Magnetic moments of Hf4CoP (P4/mcc)

The starting structure is Materials Project mp-1103031.

VASP relaxed the atoms and the lattice in PBE, with PBE PAW potentials (P, Co, Hf_pv), a 520 eV cutoff, Gaussian smearing of 0.1 eV and 4×4×5 k-points along the computed cell's own vectors. The spins are collinear and spin–orbit coupling is left out, so no moment has an orbital part. An atom's moment is the part within a sphere round it, so the atoms' moments needn't add up to the cell's.

Computing times, on virtual CPUs of a shared Intel Xeon server
Method | k-points | Work | Runs | Total CPU time
PBE (VASP) | 4×4×5 | 1 cell of 12 atoms, relaxed | 6 | 4.3 h
A total includes any relaxation, mostly from another method's geometry, and further runs for band edges, spin states, other properties or references, whose cells and meshes can differ.

The PBE formation energy is against the pure elements, each relaxed by the same method, and has no fitted corrections. In a test on known compounds, such values lay typically 0.05 eV per atom from measured enthalpies, and over 0.18 in one case of ten. It doesn't show whether the crystal is stable against other compounds.

The crystal is tetragonal (P4/mcc). Its 12-atom cell in extended XYZ format, in Å:
12
Lattice="6.3467 0 0 0 6.3467 0 0 0 5.3442" pbc="T T T"
P 3.173 3.173 1.336
P 3.173 3.173 4.008
Co 0 0 1.336
Co 0 0 4.008
Hf 1.005 4.249 2.672
Hf 5.341 2.098 2.672
Hf 4.249 5.341 2.672
Hf 2.098 1.005 2.672
Hf 1.005 2.098 0
Hf 5.341 4.249 0
Hf 4.249 1.005 0
Hf 2.098 5.341 0

Spin moments in μB, in the same order of atoms:
PBE: 0.00 0.00 0.00 0.00 0.00 0.00 0.00 0.00 0.00 0.00 0.00 0.00

Net spin moment of the 12-atom cell: PBE gives 0.00 μB
Formation energy: PBE gives −0.629 eV/atom
Volume: PBE gives 17.94 Å³ per atom

In PBE the state given has no atom with a moment of 0.1 μB or more, and no gap or one of under 0.1 eV. Its spins started with sizes of 2.5 μB on Co. The crystal was first relaxed from a start with parallel spins, and two other patterns of signs were then tried at that geometry. Both ended with much the same moments as the first. An order that wasn't tried may lie lower. The relaxation kept the symmetry of the atoms and their starting spins. Any distortions of under 0.02 Å were then averaged out.